Relaxed structures: Ag2In2GeSe6

In Ag2In2GeSe6, one Ge atom in 4 was replaced by Al, V or Bi. All runs used one cell of 44 atoms, in which the atoms and the lattice relaxed.

Ag2In2GeSe6 (Cc), relaxed in r2SCAN:
{"group": "Cc", "cell": {"a": 12.878, "b": 7.593, "c": 12.823, "beta": 109.45}, "sites": [["Ag", "4a", 0, 0.0925, 0.0005], ["Ag", "4a", 0.2011, 0.2901, 0.6601], ["Ge", "4a", 0.2723, 0.2332, 0.2482], ["In", "4a", 0.0186, 0.4066, 0.3069], ["In", "4a", 0.3405, 0.0636, 0.0051], ["Se", "4a", 0.0109, 0.2594, 0.4897], ["Se", "4a", 0.1968, 0.0122, 0.8055], ["Se", "4a", 0.1981, 0.2614, 0.0562], ["Se", "4a", 0.2236, 0.4839, 0.3292], ["Se", "4a", 0.3922, 0.2304, 0.619], ["Se", "4a", 0.4639, 0.2439, 0.2975]]}

Ag2In2GeSe6 (Cc), relaxed in PBEsol:
{"group": "Cc", "cell": {"a": 12.649, "b": 7.503, "c": 12.604, "beta": 109.98}, "sites": [["Ag", "4a", 0.0059, 0.0924, 0.0075], ["Ag", "4a", 0.2944, 0.2159, 0.83], ["Ge", "4a", 0.2277, 0.2641, 0.2542], ["In", "4a", 0.161, 0.435, 0.4937], ["In", "4a", 0.4774, 0.1002, 0.1909], ["Se", "4a", 0.0323, 0.258, 0.2097], ["Se", "4a", 0.1097, 0.2629, 0.8826], ["Se", "4a", 0.268, 0.0131, 0.1624], ["Se", "4a", 0.31, 0.4916, 0.6969], ["Se", "4a", 0.3101, 0.2334, 0.45], ["Se", "4a", 0.4855, 0.2441, 0.0042]]}

Ag2In2GeSe6 (Cc), relaxed in HSE06:
{"group": "Cc", "cell": {"a": 12.932, "b": 7.646, "c": 12.861, "beta": 109.18}, "sites": [["Ag", "4a", 0.0014, 0.0927, 0.002], ["Ag", "4a", 0.2009, 0.2921, 0.6584], ["Ge", "4a", 0.2718, 0.2302, 0.2487], ["In", "4a", 0.0165, 0.4082, 0.3065], ["In", "4a", 0.3419, 0.0634, 0.0048], ["Se", "4a", 0.0101, 0.2604, 0.4882], ["Se", "4a", 0.1995, 0.0153, 0.8069], ["Se", "4a", 0.2006, 0.2567, 0.0574], ["Se", "4a", 0.2198, 0.4808, 0.3254], ["Se", "4a", 0.3928, 0.226, 0.6192], ["Se", "4a", 0.4626, 0.242, 0.3003]]}

Ag2In2GeSe6 (Cc), relaxed in HISS:
{"group": "Cc", "cell": {"a": 12.859, "b": 7.615, "c": 12.795, "beta": 109.21}, "sites": [["Ag", "4a", 0.0009, 0.0905, 0.0026], ["Ag", "4a", 0.2008, 0.2911, 0.6579], ["Ge", "4a", 0.272, 0.2314, 0.2488], ["In", "4a", 0.0173, 0.4101, 0.3066], ["In", "4a", 0.3411, 0.064, 0.0043], ["Se", "4a", 0.0092, 0.2627, 0.487], ["Se", "4a", 0.1993, 0.0129, 0.8071], ["Se", "4a", 0.201, 0.2571, 0.0579], ["Se", "4a", 0.2203, 0.4808, 0.3258], ["Se", "4a", 0.3936, 0.2231, 0.6197], ["Se", "4a", 0.4625, 0.2422, 0.3003]]}

Al substituting for Ge in Ag2In2GeSe6 (Cc), 1 in 4, relaxed in r2SCAN:
44
Lattice="0.0013 -7.497 0.0143 -2.1678 3.771 -12.11 12.9737 -0.0022 -0.0054" pbc="T T T"
Ag 4.323 0.773 -12.098
In 2.203 -3.146 -12.001
Ag -2.089 -3.009 -12.05
In 8.74 0.535 -12.027
Se 0.157 -1.652 -11.433
Se 6.657 2.01 -11.419
Se 8.891 -1.719 -10.678
Se 2.413 2.071 -10.694
Ag 6.253 -2.173 -10.173
Ag -0.167 1.467 -10.057
Al 0.301 -1.999 -9.109
Ge 6.779 1.767 -9.095
Se 2.581 -1.874 -8.55
Se 9.037 1.879 -8.523
In 3.212 -4.39 -8.382
Se -0.877 -3.922 -8.429
In 9.706 -0.682 -8.4
Se 5.559 -0.097 -8.42
Se 5.778 -3.845 -8.112
Se -0.75 -0.16 -8.043
Se 8.821 -1.8 -6.183
Se 2.357 1.919 -6.202
Ag 2.129 -0.767 -6.117
Ag 8.675 -4.476 -6.032
In 0.075 -4.28 -6.017
In 6.547 -0.492 -6.001
Se 4.475 -1.969 -5.37
Se 10.972 -5.743 -5.336
Se 6.726 -5.749 -4.612
Se 0.241 -2.044 -4.614
Ag 10.584 -1.523 -4.154
Ag 4.075 -5.292 -4.14
Ge 11.087 -5.483 -3.023
Ge 4.605 -1.729 -3.049
Se 6.869 -1.852 -2.471
Se 0.369 -5.616 -2.424
Se 3.424 0.149 -2.353
Se 9.912 -3.594 -2.341
In 1.053 -3.059 -2.323
In 7.528 0.707 -2.346
Se 3.611 -3.619 -2.073
Se 10.076 0.125 -2.067
Se 6.684 -5.668 -0.115
Se 0.229 -1.957 -0.079

Al substituting for Ge in Ag2In2GeSe6 (Cc), 1 in 4, relaxed in PBEsol:
44
Lattice="0.0052 -7.3508 0.0367 -2.1112 3.7353 -11.8948 12.8261 -0.009 -0.0417" pbc="T T T"
In 8.665 0.621 -11.814
In 2.234 -2.951 -11.675
Se 6.579 2.115 -11.263
Se 0.104 -1.471 -11.224
Se 8.795 -1.675 -10.53
Se 2.424 2.023 -10.546
Ag -0.062 1.159 -9.96
Ag 6.233 -2.124 -9.929
Al 0.316 -2.027 -8.927
Ge 6.74 1.772 -8.947
Se 2.63 -1.842 -8.496
Se 9.026 1.896 -8.454
Se -0.771 -4.038 -8.381
Se 5.456 -0.075 -8.318
In 3.241 -4.358 -8.192
In 9.628 -0.671 -8.246
Se 5.779 -3.718 -7.855
Se -0.675 -0.217 -7.768
Ag 2.057 -0.763 -6.103
Ag 8.562 -4.389 -5.976
Se 8.722 -1.768 -6.033
Se 2.377 1.85 -6.023
In 0.071 -4.246 -5.909
In 6.433 -0.475 -5.893
Se 10.787 -5.684 -5.303
Se 4.336 -1.937 -5.307
Se 0.206 -1.959 -4.582
Se 6.644 -5.556 -4.539
Ag 10.47 -1.462 -4.063
Ag 4.064 -5.136 -3.989
Ge 10.971 -5.365 -2.996
Ge 4.55 -1.653 -2.99
Se 6.845 -1.817 -2.52
Se 0.424 -5.514 -2.439
In 7.47 -6.609 -2.274
Se 9.771 -3.478 -2.341
In 1.05 -2.948 -2.292
Se 3.387 0.237 -2.278
Se 10 0.119 -1.974
Se 3.592 -3.524 -1.938
Ag 6.435 -2.858 -0.063
Ag 0.022 -6.589 0.005
Se 6.666 -5.478 -0.049
Se 0.264 -1.86 -0.026

Al substituting for Ge in Ag2In2GeSe6 (Cc), 1 in 4, relaxed in HSE06:
44
Lattice="0.0025 -7.5421 0.0219 -2.221 3.8063 -12.178 13.0249 -0.0043 0.0417" pbc="T T T"
In 2.185 -3.127 -12.052
Ag -2.149 -3.028 -12.125
In 8.744 0.549 -12.061
Ag 4.301 0.799 -12.128
Se 0.118 -1.668 -11.466
Se 6.661 1.998 -11.432
Se 8.891 -1.688 -10.699
Se 2.389 2.149 -10.734
Ag 6.249 -2.196 -10.226
Ag -0.144 1.404 -10.099
Al 0.27 -2.049 -9.148
Ge 6.762 1.774 -9.106
Se 2.538 -1.88 -8.554
Se -0.856 -4.009 -8.462
Se 9.018 1.894 -8.511
In 3.186 -4.384 -8.406
In 9.657 -0.661 -8.414
Se 5.588 -0.11 -8.415
Se 5.747 -3.87 -8.162
Se -0.832 -0.212 -8.106
Se 8.821 -1.791 -6.197
Se 2.352 1.944 -6.247
Ag 2.127 -0.769 -6.113
Ag 8.687 -4.491 -6.011
In 0.085 -4.311 -6.024
In 6.561 -0.476 -5.995
Se 4.494 -1.932 -5.351
Se 11.017 -5.732 -5.312
Se 6.745 -5.8 -4.589
Se 0.226 -2.083 -4.631
Ag 4.082 -5.295 -4.168
Ag 10.602 -1.534 -4.158
Ge 11.115 -5.499 -2.992
Ge 4.603 -1.709 -3.028
Se 0.34 -5.631 -2.416
Se 6.861 -1.842 -2.427
Se 9.963 -3.603 -2.294
In 1.027 -3.08 -2.334
Se 3.455 0.186 -2.327
In 7.534 0.706 -2.334
Se 3.585 -3.613 -2.102
Se 10.083 0.144 -2.086
Se 6.711 -5.699 -0.1
Se 0.232 -1.987 -0.083

V substituting for Ge in Ag2In2GeSe6 (Cc), 1 in 4, spin-polarized, relaxed in r2SCAN:
44
Lattice="0.0256 -7.543 0.0052 -2.1513 3.7869 -12.0946 12.9143 -0.0433 -0.0258" pbc="T T T"
In 2.232 -3.314 -12.038
Ag -2.105 -3.012 -12.014
In 8.703 0.499 -12.041
Se 0.235 -1.715 -11.418
Se 6.651 2.001 -11.432
Se 8.863 -1.735 -10.667
Se 2.424 1.995 -10.676
Ag -0.111 1.03 -10.306
Ag 6.229 -2.196 -10.189
V 0.323 -1.971 -9.091
Ge 6.768 1.788 -9.105
Se -0.673 -3.959 -8.469
Se 2.571 -1.919 -8.515
Se 9.029 1.905 -8.521
In 3.232 -4.481 -8.386
In 9.64 -0.664 -8.393
Se 5.554 -0.085 -8.436
Se 5.782 -3.876 -8.126
Se -0.724 -0.166 -8.006
Se 2.367 -5.605 -6.169
Se 8.778 -1.81 -6.189
Ag 2.087 -0.733 -6.1
Ag 8.632 -4.488 -6.037
In 0.1 -4.261 -5.99
In 6.506 -0.48 -6.009
Se 10.943 -5.766 -5.36
Se 4.436 -1.963 -5.398
Se 6.72 -5.799 -4.609
Se 0.241 -2.035 -4.585
Ag 10.518 -1.572 -4.152
Ag 4.085 -5.368 -4.129
Ge 4.581 -1.769 -3.073
Ge 11.062 -5.543 -3.04
Se 6.843 -1.866 -2.49
Se 0.395 -5.613 -2.382
Se 9.859 -3.669 -2.358
Se 3.358 0.085 -2.36
In 1.079 -3.056 -2.313
In 7.508 0.69 -2.344
Se 3.621 -3.667 -2.085
Se 10.05 0.102 -2.074
Se 6.638 -5.741 -0.128
Se 0.239 -1.948 -0.073
Ag 6.492 -3.059 -0.011

V substituting for Ge in Ag2In2GeSe6 (Cc), 1 in 4, spin-polarized, relaxed in PBEsol:
44
Lattice="0.0299 -7.4255 0.0083 -2.0501 3.7347 -11.8366 12.6941 -0.0507 -0.0966" pbc="T T T"
In 2.236 -3.247 -11.751
In 8.592 0.507 -11.826
Se 6.546 2.046 -11.295
Se 0.214 -1.624 -11.202
Se 8.752 -1.759 -10.513
Se 2.454 1.895 -10.49
Ag -0.028 1.002 -10.03
Ag 6.196 -2.142 -9.901
Ge 6.742 1.796 -8.971
V 0.437 -1.887 -8.906
Se 2.703 -1.907 -8.485
Se 9.034 1.893 -8.478
Se -0.519 -3.908 -8.374
Se 5.447 -0.049 -8.336
In 3.301 -4.5 -8.189
In 9.55 -0.693 -8.245
Se 5.825 -3.786 -7.854
Se -0.585 -0.145 -7.737
Ag 1.913 -0.761 -6.229
Ag 8.469 -4.412 -6.043
Se 8.666 -1.796 -6.033
Se 2.357 1.844 -5.986
In 0.125 -4.223 -5.854
In 6.378 -0.48 -5.899
Se 10.705 -5.716 -5.38
Se 4.251 -1.926 -5.39
Se 6.611 -5.65 -4.555
Se 0.222 -1.962 -4.509
Ag 10.36 -1.596 -4.007
Ag 4.048 -5.351 -3.947
Ge 10.887 -5.471 -3.064
Ge 4.5 -1.755 -3.063
Se 6.791 -1.833 -2.574
Se 0.462 -5.511 -2.394
Se 9.605 -3.639 -2.381
In 7.453 -6.702 -2.296
Se 3.215 0.061 -2.322
In 1.115 -2.945 -2.244
Se 3.63 -3.643 -1.969
Se 9.951 0.077 -1.984
Ag 12.687 -6.732 -0.108
Se 6.544 -5.621 -0.077
Ag 6.376 -2.994 -0.143
Se 0.251 -1.881 0.001

V substituting for Ge in Ag2In2GeSe6 (Cc), 1 in 4, spin-polarized, relaxed in HSE06:
44
Lattice="0.0186 -7.6037 -0.0061 -2.1937 3.7971 -12.1629 12.9529 -0.0316 0.0162" pbc="T T T"
In 2.232 -3.352 -12.105
Ag -2.153 -3.07 -12.07
In 8.711 0.479 -12.078
Ag 4.323 0.728 -12.138
Se 0.216 -1.796 -11.468
Se 6.661 1.963 -11.456
Se 8.863 -1.73 -10.684
Se 2.394 2.033 -10.721
Ag -0.12 0.928 -10.476
Ag 6.215 -2.231 -10.241
V 0.276 -2.018 -9.133
Ge 6.745 1.764 -9.128
Se -0.73 -3.971 -8.469
Se 2.514 -1.964 -8.523
Se 8.996 1.886 -8.506
In 3.174 -4.514 -8.441
In 9.634 -0.671 -8.411
Se 5.566 -0.121 -8.438
Se 5.726 -3.946 -8.212
Se -0.772 -0.173 -8.117
Se 2.338 -5.63 -6.219
Se 8.788 -1.825 -6.212
Ag 2.097 -0.718 -6.09
Ag 8.648 -4.533 -6.043
In 0.093 -4.273 -6.016
In 6.532 -0.489 -6.019
Se 4.457 -1.942 -5.394
Se 10.986 -5.767 -5.346
Se 6.725 -5.884 -4.625
Se 0.233 -2.07 -4.605
Ag 4.082 -5.387 -4.166
Ag 10.533 -1.575 -4.151
Ge 4.579 -1.756 -3.068
Ge 11.077 -5.563 -3.023
Se 0.362 -5.65 -2.373
Se 6.832 -1.862 -2.45
Se 9.905 -3.68 -2.319
In 1.046 -3.101 -2.34
Se 3.396 0.113 -2.337
In 7.502 0.687 -2.343
Se 3.592 -3.67 -2.132
Se 10.047 0.127 -2.098
Se 6.66 -5.786 -0.14
Se 0.234 -1.984 -0.104

V substituting for Ge in Ag2In2GeSe6 (Cc), 1 in 4, spin-polarized, relaxed in HISS:
44
Lattice="0.0206 -7.5761 -0.0011 -2.1786 3.7919 -12.0971 12.8823 -0.035 0.0117" pbc="T T T"
Ag 4.297 0.704 -12.072
In 2.212 -3.325 -12.041
Ag -2.136 -3.064 -11.99
In 8.659 0.491 -12.021
Se 0.228 -1.769 -11.402
Se 6.628 1.963 -11.389
Se 2.397 2.057 -10.662
Se 8.825 -1.694 -10.626
Ag -0.117 1.022 -10.386
Ag 6.187 -2.215 -10.191
V 0.276 -2.01 -9.079
Ge 6.712 1.768 -9.078
Se 2.51 -1.959 -8.483
Se 8.945 1.878 -8.459
In 3.174 -4.484 -8.391
Se -0.747 -3.949 -8.418
In 9.593 -0.654 -8.367
Se 5.533 -0.099 -8.392
Se 5.707 -3.929 -8.159
Se -0.763 -0.169 -8.064
Se 2.323 -5.594 -6.199
Se 8.734 -1.799 -6.195
Ag 2.08 -0.7 -6.054
Ag 8.595 -4.495 -5.997
In 0.086 -4.27 -5.988
In 6.489 -0.492 -5.996
Se 4.439 -1.939 -5.359
Se 10.93 -5.753 -5.309
Se 6.7 -5.886 -4.593
Se 0.242 -2.089 -4.579
Ag 4.065 -5.372 -4.146
Ag 10.483 -1.578 -4.139
Ge 4.56 -1.758 -3.05
Ge 11.023 -5.555 -3.003
Se 0.362 -5.625 -2.357
Se 6.796 -1.856 -2.438
Se 9.849 -3.689 -2.307
In 1.051 -3.098 -2.326
Se 3.377 0.094 -2.326
In 7.474 0.669 -2.333
Se 3.579 -3.653 -2.114
Se 10 0.124 -2.086
Se 6.619 -5.787 -0.152
Se 0.222 -1.986 -0.12

Bi substituting for Ge in Ag2In2GeSe6 (Cc), 1 in 4, relaxed in r2SCAN:
44
Lattice="0.0789 -7.6758 0.0165 -2.2436 3.8859 -12.1775 12.9495 -0.1332 0.0379" pbc="T T T"
In 2.251 -3.341 -12.075
In 8.632 0.465 -12.074
Se 0.152 -1.834 -11.565
Se 6.586 1.968 -11.443
Ag -0.09 1.045 -10.897
Se 2.396 2.069 -10.76
Se 8.869 -1.713 -10.621
Ag 6.207 -2.238 -10.166
Ge 6.667 1.801 -9.109
Bi 0.078 -2.123 -8.927
Se 2.679 -2.016 -8.524
Se 8.91 2.025 -8.505
Se -0.659 -4.62 -8.395
In 3.162 -4.615 -8.374
In 9.596 -0.504 -8.368
Se 5.55 -0.119 -8.391
Se -0.812 0.354 -8.316
Se 5.716 -3.987 -8.163
Se 8.847 -1.787 -6.179
Ag 2.223 -0.8 -6.072
Se 2.376 1.887 -6.124
Ag 8.673 -4.479 -6.013
In 6.549 -0.488 -5.97
In 0.136 -4.556 -5.877
Se 4.532 -2.041 -5.356
Se 10.878 -5.953 -5.268
Se 0.225 -2.156 -4.747
Se 6.814 -5.943 -4.552
Ag 4.181 -5.512 -4.039
Ag 10.556 -1.718 -4.031
Ge 11.069 -5.724 -2.961
Ge 4.62 -1.808 -3.034
Se 0.398 -5.648 -2.462
In 1.06 -3.079 -2.426
Se 6.871 -1.898 -2.407
In 7.617 -7.014 -2.276
Se 9.852 -3.846 -2.292
Se 3.398 0.057 -2.331
Se 3.597 -3.713 -2.096
Se 10.078 0.029 -1.98
Se 0.177 -1.921 -0.237
Se 6.743 -5.862 -0.078
Ag 6.529 -3.186 0.027
Ag 12.946 -7.017 0.053

Bi substituting for Ge in Ag2In2GeSe6 (Cc), 1 in 4, relaxed in PBEsol:
44
Lattice="0.095 -7.589 0.0037 -2.1361 3.8281 -11.9109 12.6831 -0.1618 -0.0379" pbc="T T T"
In 8.487 0.434 -11.878
In 2.246 -3.315 -11.818
Se 0.078 -1.858 -11.369
Se 6.46 1.983 -11.316
Ag -0.008 0.857 -10.686
Se 2.397 1.954 -10.593
Se 8.71 -1.76 -10.458
Ag 6.121 -2.185 -9.885
Ge 6.598 1.791 -8.983
Bi 0.075 -2.203 -8.733
Se 2.684 -2.035 -8.466
Se 8.871 2.03 -8.456
Se 5.412 -0.106 -8.272
Se -0.462 -4.741 -8.24
In 3.167 -4.638 -8.219
In 9.456 -0.516 -8.229
Se -0.648 0.288 -8.08
Se 5.708 -3.932 -7.945
Ag 8.471 -4.408 -6.038
Se 8.735 -1.789 -6.029
Ag 2.194 -0.839 -6.049
In 6.433 -0.494 -5.859
Se 2.423 1.783 -5.945
In 0.213 -4.57 -5.638
Se 10.591 -5.915 -5.314
Se 4.426 -2.092 -5.337
Se 0.226 -2.08 -4.7
Se 6.707 -5.826 -4.518
Ag 4.15 -5.498 -3.875
Ag 10.39 -1.743 -3.891
Ge 10.869 -5.677 -3.015
Ge 4.56 -1.807 -3.017
Se 0.499 -5.518 -2.55
Se 6.838 -1.849 -2.474
In 1.119 -2.933 -2.376
Se 9.576 -3.833 -2.347
Se 3.247 0.017 -2.327
In 7.55 -6.872 -2.24
Se 3.615 -3.71 -1.987
Se 9.99 0.002 -1.883
Ag 12.551 -6.98 -0.154
Se 0.194 -1.873 -0.169
Se 6.622 -5.753 -0.053
Ag 6.381 -3.14 -0.105

Bi substituting for Ge in Ag2In2GeSe6 (Cc), 1 in 4, relaxed in HSE06:
44
Lattice="0.0819 -7.7269 0.0206 -2.2997 3.9183 -12.2541 13.0048 -0.1385 0.0863" pbc="T T T"
Ag 4.266 0.722 -12.181
In 2.237 -3.35 -12.126
Ag 10.772 -3.141 -12.126
In 8.651 0.461 -12.106
Se 0.159 -1.843 -11.596
Se 6.6 1.938 -11.465
Ag -0.155 1.094 -10.939
Se 2.352 2.124 -10.809
Se 8.883 -1.695 -10.64
Ag 6.204 -2.258 -10.211
Ge 6.655 1.788 -9.129
Bi 0.053 -2.123 -8.961
Se 2.65 -2.045 -8.528
Se 8.89 2.017 -8.496
Se -0.705 -4.63 -8.425
In 3.115 -4.634 -8.418
In 9.6 -0.5 -8.387
Se 5.572 -0.141 -8.391
Se -0.883 0.374 -8.388
Se 5.672 -4.04 -8.238
Se 8.859 -1.791 -6.207
Se 2.343 1.909 -6.181
Ag 2.224 -0.809 -6.085
Ag 8.713 -4.526 -6.009
In 6.578 -0.491 -5.978
In 0.12 -4.576 -5.938
Se 4.556 -2.014 -5.35
Se 10.937 -5.969 -5.237
Se 0.22 -2.213 -4.759
Se 6.829 -6.019 -4.542
Ag 4.174 -5.544 -4.073
Ag 10.59 -1.718 -4.044
Ge 4.618 -1.801 -3.026
Ge 11.098 -5.756 -2.926
Se 0.362 -5.695 -2.434
In 1.028 -3.138 -2.443
Se 6.859 -1.907 -2.365
Se 3.439 0.078 -2.303
In 7.528 0.645 -2.286
Se 9.926 -3.859 -2.241
Se 3.57 -3.721 -2.145
Se 10.065 0.037 -2.007
Se 0.18 -1.951 -0.265
Se 6.773 -5.911 -0.069
